Relaxed structures: Ru2Pt

The amount of Ni in Ru2Pt was varied, by putting it in place of one Pt atom in cells of 24 and 12 atoms. In each cell the atoms and the lattice relaxed.

Ru2Pt (R32), relaxed in PBEsol (VASP):
{"group": "R32", "cell": {"a": 4.706, "c": 13.012}, "sites": [["Pt", "6c", 0, 0, 0.1663], ["Ru", "3b", 0, 0, 0.5], ["Ru", "9d", 0, 0.6643, 0]]}

Ru2Pt (R32), relaxed in revTPSS (VASP):
{"group": "R32", "cell": {"a": 4.715, "c": 13.06}, "sites": [["Pt", "6c", 0, 0, 0.1664], ["Ru", "3b", 0, 0, 0.5], ["Ru", "9d", 0, 0.665, 0]]}

Ni substituting for Pt in Ru2Pt (R32), 12.5% Ni, relaxed in PBEsol (VASP):
{"group": "R3", "cell": {"a": 9.376, "c": 12.954}, "sites": [["Ni", "3a", 0, 0, 0.8329], ["Pt", "3a", 0, 0, 0.1667], ["Pt", "9b", 0.1668, 0.8329, 0.1671], ["Pt", "9b", 0.1696, 0.8303, 0.4997], ["Ru", "3a", 0, 0, 0.5004], ["Ru", "9b", 0.0001, 0.6676, 0.9999], ["Ru", "9b", 0.0003, 0.1641, 0.9987], ["Ru", "9b", 0.0021, 0.1645, 0.6675], ["Ru", "9b", 0.0028, 0.5015, 0.5], ["Ru", "9b", 0.1668, 0.4997, 0.0003]]}

Ni substituting for Pt in Ru2Pt (R32), 12.5% Ni, relaxed in revTPSS (VASP):
{"group": "R3", "cell": {"a": 9.393, "c": 13.002}, "sites": [["Ni", "3a", 0, 0, 0.833], ["Pt", "3a", 0, 0, 0.1665], ["Pt", "9b", 0.1668, 0.833, 0.1671], ["Pt", "9b", 0.1694, 0.8305, 0.4997], ["Ru", "3a", 0, 0, 0.5006], ["Ru", "9b", 0.0001, 0.6675, 0], ["Ru", "9b", 0.002, 0.1649, 0.6675], ["Ru", "9b", 0.0029, 0.5015, 0.5], ["Ru", "9b", 0.1643, 0, 0.9987], ["Ru", "9b", 0.1668, 0.4997, 0.0003]]}

Ni substituting for Pt in Ru2Pt (R32), 25% Ni, relaxed in PBEsol (VASP):
12
Lattice="-4.6691 0 0 -2.3345 4.0436 0 2.3345 1.3479 -8.592" pbc="T T T"
Ru 0.805 1.348 -8.551
Ru -1.57 2.673 -8.551
Ru -3.904 4.066 -8.551
Ni -2.335 1.348 -6.442
Pt 0 2.696 -6.437
Ru -2.335 4.044 -6.449
Ru -3.862 1.335 -4.334
Ru -1.582 2.677 -4.334
Ru -3.894 4.075 -4.334
Ru -2.335 1.348 -2.154
Pt -2.335 4.044 -2.153
Pt -4.669 2.696 -2.15

Ni substituting for Pt in Ru2Pt (R32), 25% Ni, relaxed in revTPSS (VASP):
12
Lattice="-4.6789 0 0 -2.3394 4.052 0 2.3394 1.3507 -8.6227" pbc="T T T"
Ru 0.806 1.348 -8.582
Ru -1.575 2.679 -8.582
Ru -3.91 4.076 -8.582
Ni -2.339 1.351 -6.465
Pt 0 2.701 -6.462
Ru -2.339 4.052 -6.471
Ru -3.873 1.341 -4.349
Ru -1.581 2.684 -4.349
Ru -3.904 4.08 -4.349
Ru -2.339 1.351 -2.159
Pt -4.679 2.701 -2.157
Pt -2.339 4.052 -2.163
